Orthorhombic MnCoF4 from first principles

This crystal was modelled from MnNiF4 (Cmmm; itself made from NiF2 by substitution) by replacing Ni by Co.

Method
The geometry is from PBEsol (VASP, 520 eV cutoff) under symmetry constraints. Values from the machine-learned potential CHGNet 0.3.0 follow a separate relaxation.

Computing times, on virtual CPUs of a shared server
Method | k-points | One run
PBEsol (VASP) | 8×8×12 | 2.7 min on 4 CPUs
CHGNet 0.3.0 | n/a | under 1 s on 1 CPU
One run is the wall time to compute the 6-atom cell from scratch, at fixed geometry with those k-points, plus any analysis of its bands, orbitals and charges, which differs between methods.

PBEsol often misses the gap of magnetic compounds like this one. The formation energy's elemental references include antiferromagnetic fcc Mn. The density of states is a broadened average over interpolated bands, and can be 20% or more from the value at the Fermi level itself. Bulk MnCoF4 was computed with one antiparallel order, which can lower its symmetry. At its relaxed geometry under PBEsol, the parallel order ends about 90 meV per magnetic atom higher, and no other order was tried.

Structure
The crystal is orthorhombic (Cmmm). Its primitive cell in extended XYZ format, in Å:
6
Lattice="-4.7425 -0.0184 0 0.0178 -4.7425 0 0 0 3.211" pbc="T T T"
F -1.399 -3.336 0
F -3.817 -3.846 1.605
F -3.325 -1.425 0
F -0.908 -0.915 1.605
Mn -2.362 -2.38 1.605
Co 0 0 0

Properties
Property | Method and value
Formation energy (eV/atom) | PBEsol gives −1.964
Spin moment per atom (μB) | PBEsol gives 0.33
Volume per atom (Å³) | PBEsol gives 12.04, CHGNet 0.3.0 gives 12.94
Bulk modulus (GPa) | CHGNet 0.3.0 gives 75
Density of states at E_F (states/eV per atom) | PBEsol gives 0.34

It has no band gap in PBEsol, and the states at the Fermi level are mainly Co d.

Stability
At 0 K, CHGNet 0.3.0 finds no imaginary vibration in a supercell of 48 atoms.